Relaxed structures: Co2AlSi2

The amount of Be in Co2AlSi2 was varied, by putting it in place of one Si atom in cells of 30, 15 and 10 atoms. In each cell the atoms and the lattice relaxed.

Co2AlSi2 (P-3m1), relaxed in vdW-DF3-opt2 (Quantum ESPRESSO):
{"group": "P-3m1", "cell": {"a": 3.912, "c": 4.608}, "sites": [["Al", "1a", 0, 0, 0], ["Co", "2d", "1/3", "2/3", 0.1626], ["Si", "2d", "1/3", "2/3", 0.6525]]}

Co2AlSi2 (P-3m1), relaxed in rSCAN (GPAW):
{"group": "P-3m1", "cell": {"a": 3.901, "c": 4.59}, "sites": [["Al", "1a", 0, 0, 0], ["Co", "2d", "1/3", "2/3", 0.1617], ["Si", "2d", "1/3", "2/3", 0.6518]]}

Co2AlSi2 (P-3m1), relaxed in HSE03 (our DFT code):
{"group": "P-3m1", "cell": {"a": 3.882, "c": 4.559}, "sites": [["Al", "1a", 0, 0, 0], ["Co", "2d", "1/3", "2/3", 0.1612], ["Si", "2d", "1/3", "2/3", 0.6518]]}

Be substituting for Si in Co2AlSi2 (P-3m1), 8.33% Be, relaxed in r2SCAN (our DFT code):
{"group": "P31m", "cell": {"a": 6.734, "c": 9.155}, "sites": [["Al", "3c", 0, 0.6656, 0.0026], ["Al", "3c", 0, 0.6734, 0.4931], ["Be", "1a", 0, 0, 0.3251], ["Co", "1a", 0, 0, 0.0766], ["Co", "1a", 0, 0, 0.5803], ["Co", "2b", "1/3", "2/3", 0.0808], ["Co", "2b", "1/3", "2/3", 0.5819], ["Co", "3c", 0, 0.3339, 0.9197], ["Co", "3c", 0, 0.3421, 0.4212], ["Si", "1a", 0, 0, 0.825], ["Si", "2b", "1/3", "2/3", 0.3253], ["Si", "2b", "1/3", "2/3", 0.8263], ["Si", "3c", 0, 0.3224, 0.1776], ["Si", "3c", 0, 0.3335, 0.674]]}

Be substituting for Si in Co2AlSi2 (P-3m1), 8.33% Be, relaxed in PBEsol (our DFT code):
{"group": "P31m", "cell": {"a": 6.734, "c": 9.151}, "sites": [["Al", "3c", 0, 0.6654, 0.0027], ["Al", "3c", 0, 0.6737, 0.4925], ["Be", "1a", 0, 0, 0.3253], ["Co", "1a", 0, 0, 0.0767], ["Co", "1a", 0, 0, 0.5803], ["Co", "2b", "1/3", "2/3", 0.0809], ["Co", "2b", "1/3", "2/3", 0.5817], ["Co", "3c", 0, 0.3338, 0.9199], ["Co", "3c", 0, 0.3419, 0.4213], ["Si", "1a", 0, 0, 0.8252], ["Si", "2b", "1/3", "2/3", 0.3254], ["Si", "2b", "1/3", "2/3", 0.8264], ["Si", "3c", 0, 0.3217, 0.1777], ["Si", "3c", 0, 0.3336, 0.6739]]}

Be substituting for Si in Co2AlSi2 (P-3m1), 8.33% Be, relaxed in vdW-DF3-opt2 (Quantum ESPRESSO):
{"group": "P31m", "cell": {"a": 6.762, "c": 9.206}, "sites": [["Al", "3c", 0, 0.6652, 0.0026], ["Al", "3c", 0, 0.6739, 0.4923], ["Be", "1a", 0, 0, 0.3255], ["Co", "1a", 0, 0, 0.0772], ["Co", "1a", 0, 0, 0.5805], ["Co", "2b", "1/3", "2/3", 0.0814], ["Co", "2b", "1/3", "2/3", 0.5823], ["Co", "3c", 0, 0.3337, 0.9194], ["Co", "3c", 0, 0.342, 0.4209], ["Si", "1a", 0, 0, 0.8253], ["Si", "2b", "1/3", "2/3", 0.3256], ["Si", "2b", "1/3", "2/3", 0.8267], ["Si", "3c", 0, 0.321, 0.1776], ["Si", "3c", 0, 0.3337, 0.6736]]}

Be substituting for Si in Co2AlSi2 (P-3m1), 8.33% Be, relaxed in HSE06 (our DFT code):
{"group": "P31m", "cell": {"a": 6.701, "c": 9.113}, "sites": [["Al", "3c", 0, 0.6654, 0.0027], ["Al", "3c", 0, 0.674, 0.4927], ["Be", "1a", 0, 0, 0.3248], ["Co", "1a", 0, 0, 0.0762], ["Co", "1a", 0, 0, 0.5804], ["Co", "2b", "1/3", "2/3", 0.0806], ["Co", "2b", "1/3", "2/3", 0.582], ["Co", "3c", 0, 0.3338, 0.9199], ["Co", "3c", 0, 0.3428, 0.4214], ["Si", "1a", 0, 0, 0.8249], ["Si", "2b", "1/3", "2/3", 0.3252], ["Si", "2b", "1/3", "2/3", 0.8263], ["Si", "3c", 0, 0.3221, 0.1777], ["Si", "3c", 0, 0.3336, 0.674]]}

Be substituting for Si in Co2AlSi2 (P-3m1), 8.33% Be, relaxed in HSE03 (our DFT code):
{"group": "P31m", "cell": {"a": 6.707, "c": 9.119}, "sites": [["Al", "3c", 0, 0.6653, 0.0027], ["Al", "3c", 0, 0.674, 0.4927], ["Be", "1a", 0, 0, 0.3248], ["Co", "1a", 0, 0, 0.0763], ["Co", "1a", 0, 0, 0.5805], ["Co", "2b", "1/3", "2/3", 0.0807], ["Co", "2b", "1/3", "2/3", 0.5821], ["Co", "3c", 0, 0.3338, 0.9198], ["Co", "3c", 0, 0.3428, 0.4213], ["Si", "1a", 0, 0, 0.8249], ["Si", "2b", "1/3", "2/3", 0.3252], ["Si", "2b", "1/3", "2/3", 0.8263], ["Si", "3c", 0, 0.3221, 0.1777], ["Si", "3c", 0, 0.3336, 0.674]]}

Be substituting for Si in Co2AlSi2 (P-3m1), 16.7% Be, relaxed in r2SCAN (our DFT code):
15
Lattice="1.9417 -3.3632 -4.5678 -3.8835 0 -4.5678 1.9417 3.3632 -4.5678" pbc="T T T"
Al 0.006 0.045 -9.176
Co -1.942 -1.121 -8.417
Co 1.942 -1.121 -8.393
Co 0 2.242 -8.406
Si -0.06 -2.203 -7.514
Si -1.946 1.05 -7.514
Si 2.005 1.153 -7.514
Be -1.942 -1.121 -6.161
Si 1.942 -1.121 -6.16
Si 0 2.242 -6.173
Co 0.045 -2.269 -5.281
Co 1.896 1.096 -5.281
Co -1.94 1.174 -5.281
Al -3.848 -0.027 -4.608
Al -0.042 -0.017 -4.608

Be substituting for Si in Co2AlSi2 (P-3m1), 16.7% Be, relaxed in PBEsol (our DFT code):
15
Lattice="1.9414 -3.3627 -4.5645 -3.8829 0 -4.5645 1.9414 3.3627 -4.5645" pbc="T T T"
Al 0.007 0.048 -9.175
Co -1.941 -1.121 -8.411
Co 1.941 -1.121 -8.388
Co 0 2.242 -8.399
Si -0.064 -2.2 -7.508
Si -1.946 1.045 -7.508
Si 2.01 1.155 -7.508
Be -1.941 -1.121 -6.154
Si 1.941 -1.121 -6.155
Si 0 2.242 -6.167
Co 0.045 -2.269 -5.276
Co 1.896 1.096 -5.276
Co -1.94 1.173 -5.276
Al -3.845 -0.029 -4.61
Al -0.044 -0.018 -4.61

Be substituting for Si in Co2AlSi2 (P-3m1), 16.7% Be, relaxed in vdW-DF3-opt2 (Quantum ESPRESSO):
15
Lattice="1.9492 -3.3762 -4.591 -3.8985 0 -4.591 1.9492 3.3762 -4.591" pbc="T T T"
Al 0.007 0.05 -9.23
Co -1.949 -1.125 -8.454
Co 1.949 -1.125 -8.431
Co 0 2.251 -8.445
Si -0.068 -2.205 -7.552
Si -1.955 1.043 -7.552
Si 2.023 1.162 -7.552
Be -1.949 -1.125 -6.188
Si 1.949 -1.125 -6.189
Si 0 2.251 -6.203
Co 0.045 -2.278 -5.31
Co 1.903 1.1 -5.31
Co -1.948 1.179 -5.31
Al -3.859 -0.031 -4.639
Al -0.047 -0.019 -4.639

Be substituting for Si in Co2AlSi2 (P-3m1), 16.7% Be, relaxed in HSE06 (our DFT code):
15
Lattice="1.9313 -3.3451 -4.5495 -3.8626 0 -4.5495 1.9313 3.3451 -4.5495" pbc="T T T"
Al 0.008 0.049 -9.142
Co -1.931 -1.115 -8.383
Co 1.931 -1.115 -8.36
Co 0 2.23 -8.367
Si -0.06 -2.189 -7.484
Si -1.937 1.043 -7.484
Si 1.997 1.146 -7.484
Be -1.931 -1.115 -6.137
Si 1.931 -1.115 -6.138
Si 0 2.23 -6.148
Co 0.05 -2.257 -5.26
Co 1.883 1.085 -5.26
Co -1.933 1.172 -5.26
Al -3.824 -0.031 -4.592
Al -0.046 -0.017 -4.592

Be substituting for Si in Co2AlSi2 (P-3m1), 16.7% Be, relaxed in HSE03 (our DFT code):
15
Lattice="1.9332 -3.3484 -4.5523 -3.8664 0 -4.5523 1.9332 3.3484 -4.5523" pbc="T T T"
Al 0.008 0.049 -9.148
Co -1.933 -1.116 -8.387
Co 1.933 -1.116 -8.364
Co 0 2.232 -8.372
Si -0.06 -2.191 -7.488
Si -1.939 1.043 -7.488
Si 1.999 1.148 -7.488
Si 0 2.232 -6.152
Be -1.933 -1.116 -6.141
Si 1.933 -1.116 -6.141
Co 0.05 -2.259 -5.264
Co 1.885 1.086 -5.264
Co -1.935 1.173 -5.264
Al -3.828 -0.031 -4.595
Al -0.046 -0.018 -4.595

Be substituting for Si in Co2AlSi2 (P-3m1), 25% Be, relaxed in r2SCAN (our DFT code):
10
Lattice="3.88 0 0 -1.94 3.3602 0 0 0 9.0957" pbc="T T T"
Al 0 0 0.073
Co 0 2.24 0.714
Si 1.94 1.12 1.666
Be 0 2.24 2.951
Co 1.94 1.12 3.873
Al 0 0 4.356
Co 0 2.24 5.272
Si 1.94 1.12 6.136
Si 0 2.24 7.513
Co 1.94 1.12 8.376

Be substituting for Si in Co2AlSi2 (P-3m1), 25% Be, relaxed in PBEsol (our DFT code):
10
Lattice="3.8782 0 0 -1.9391 3.3586 0 0 0 9.0864" pbc="T T T"
Al 0 0 0.075
Co 0 2.239 0.719
Si 1.939 1.12 1.668
Be 0 2.239 2.95
Co 1.939 1.12 3.872
Al 0 0 4.333
Co 0 2.239 5.265
Si 1.939 1.12 6.129
Si 0 2.239 7.508
Co 1.939 1.12 8.37

Be substituting for Si in Co2AlSi2 (P-3m1), 25% Be, relaxed in LDA (Quantum ESPRESSO):
10
Lattice="3.8433 0 0 -1.9217 3.3284 0 0 0 9.0109" pbc="T T T"
Al 0 0 0.075
Co 0 2.219 0.717
Si 1.922 1.109 1.655
Be 0 2.219 2.927
Co 1.922 1.109 3.838
Al 0 0 4.294
Co 0 2.219 5.218
Si 1.922 1.109 6.077
Si 0 2.219 7.446
Co 1.922 1.109 8.301

Be substituting for Si in Co2AlSi2 (P-3m1), 25% Be, relaxed in vdW-DF3-opt2 (Quantum ESPRESSO):
10
Lattice="3.8929 0 0 -1.9464 3.3713 0 0 0 9.1395" pbc="T T T"
Al 0 0 0.075
Co 0 2.248 0.729
Si 1.946 1.124 1.68
Be 0 2.248 2.968
Co 1.946 1.124 3.89
Al 0 0 4.356
Co 0 2.248 5.299
Si 1.946 1.124 6.163
Si 0 2.248 7.553
Co 1.946 1.124 8.414

Be substituting for Si in Co2AlSi2 (P-3m1), 25% Be, relaxed in rSCAN (GPAW):
10
Lattice="3.8871 0 0 -1.9436 3.3664 0 0 0 9.1095" pbc="T T T"
Al 0 0 0.077
Co 0 2.244 0.715
Si 1.944 1.122 1.671
Be 0 2.244 2.953
Co 1.944 1.122 3.883
Al 0 0 4.354
Co 0 2.244 5.278
Si 1.944 1.122 6.147
Si 0 2.244 7.524
Co 1.944 1.122 8.39

Be substituting for Si in Co2AlSi2 (P-3m1), 25% Be, relaxed in HSE06 (our DFT code):
10
Lattice="3.8593 0 0 -1.9296 3.3423 0 0 0 9.0568" pbc="T T T"
Al 0 0 0.073
Co 0 2.228 0.709
Si 1.93 1.114 1.66
Be 0 2.228 2.936
Co 1.93 1.114 3.856
Al 0 0 4.331
Co 0 2.228 5.258
Si 1.93 1.114 6.109
Si 0 2.228 7.483
Co 1.93 1.114 8.341

Be substituting for Si in Co2AlSi2 (P-3m1), 25% Be, relaxed in HSE03 (our DFT code):
10
Lattice="3.8628 0 0 -1.9314 3.3453 0 0 0 9.0634" pbc="T T T"
Al 0 0 0.074
Co 0 2.23 0.711
Si 1.931 1.115 1.661
Be 0 2.23 2.938
Co 1.931 1.115 3.858
Al 0 0 4.334
Co 0 2.23 5.262
Si 1.931 1.115 6.113
Si 0 2.23 7.488
Co 1.931 1.115 8.346
